Relaxed structures: TbLaTe6

Sheets with different numbers of (001) layers were taken from layered TbLaTe6, stacked as in the bulk. Indices refer to the conventional cell of the ordered crystal (Amm2). Each sheet stands free in vacuum, and its atoms and in-plane lattice relaxed.

A sheet of TbLaTe6 (Amm2), 1 layer, spin-polarized, not the ground state, relaxed in PBE+D3(BJ):
8
Lattice="4.3519 0 0 0 4.3519 0 0 0 22.2604" pbc="T T F"
Te 0 0 6.506
Te 2.176 2.176 6.505
Tb 2.176 0 9.003
Te 0 2.176 9.855
Te 2.176 0 12.189
La 0 2.176 13.164
Te 0 0 15.756
Te 2.176 2.176 15.756

A sheet of TbLaTe6 (Amm2), 2 layers, spin-polarized, not the ground state, relaxed in PBE+D3(BJ):
16
Lattice="4.3482 0 0 0 4.3449 0 0 0 35.0857" pbc="T T F"
Te 0 0 6.518
Te 2.174 2.172 6.519
Tb 2.174 0 9.018
Te 0 2.172 9.871
Te 2.174 0 12.199
La 0 2.172 13.185
Te 0 0 15.765
Te 2.174 2.172 15.765
Te 2.174 0 19.328
Te 0 2.172 19.321
Tb 2.174 2.172 21.806
Te 0 0 22.665
Te 2.174 2.172 24.997
La 0 0 25.974
Te 2.174 0 28.568
Te 0 2.172 28.568
